Relaxed structures: Ge3C

In Ge3C, one Ge atom in 24 (next to 4 Ge) was replaced by As or Sb. All runs used one cell of 32 atoms, in which the atoms and the lattice relaxed.

As substituting for Ge (next to 4 Ge) in Ge3C (P-3m1), 1 in 24, relaxed in PBE (Quantum ESPRESSO):
{"group": "P3m1", "cell": {"a": 7.335, "c": 12.289}, "sites": [["As", "1a", 0, 0, 0.6004], ["C", "1b", "1/3", "2/3", 0.1499], ["C", "1c", "2/3", "1/3", 0.8516], ["C", "3d", 0.1668, 0.3336, 0.8501], ["C", "3d", 0.3336, 0.1668, 0.1496], ["Ge", "1a", 0, 0, 0.1024], ["Ge", "1a", 0, 0, 0.3969], ["Ge", "1a", 0, 0, 0.8982], ["Ge", "1b", "1/3", "2/3", 0.314], ["Ge", "1c", "2/3", "1/3", 0.6878], ["Ge", "3d", 0.0002, 0.5001, 0.1019], ["Ge", "3d", 0.0007, 0.5004, 0.4006], ["Ge", "3d", 0.1712, 0.3424, 0.6866], ["Ge", "3d", 0.336, 0.168, 0.3139], ["Ge", "3d", 0.5001, 0.0003, 0.8987], ["Ge", "3d", 0.5025, 0.005, 0.598]]}

Sb substituting for Ge (next to 4 Ge) in Ge3C (P-3m1), 1 in 24, relaxed in PBE (Quantum ESPRESSO):
{"group": "P3m1", "cell": {"a": 7.38, "c": 12.353}, "sites": [["C", "1b", "1/3", "2/3", 0.1502], ["C", "1c", "2/3", "1/3", 0.8518], ["C", "3d", 0.168, 0.3361, 0.8524], ["C", "3d", 0.3388, 0.1694, 0.149], ["Ge", "1a", 0, 0, 0.103], ["Ge", "1a", 0, 0, 0.3815], ["Ge", "1a", 0, 0, 0.899], ["Ge", "1b", "1/3", "2/3", 0.3141], ["Ge", "1c", "2/3", "1/3", 0.6884], ["Ge", "3d", 0.0003, 0.5001, 0.9001], ["Ge", "3d", 0.0029, 0.5014, 0.4013], ["Ge", "3d", 0.1761, 0.3521, 0.69], ["Ge", "3d", 0.3434, 0.1717, 0.3127], ["Ge", "3d", 0.501, 0.002, 0.1021], ["Ge", "3d", 0.5025, 0.005, 0.599], ["Sb", "1a", 0, 0, 0.5919]]}
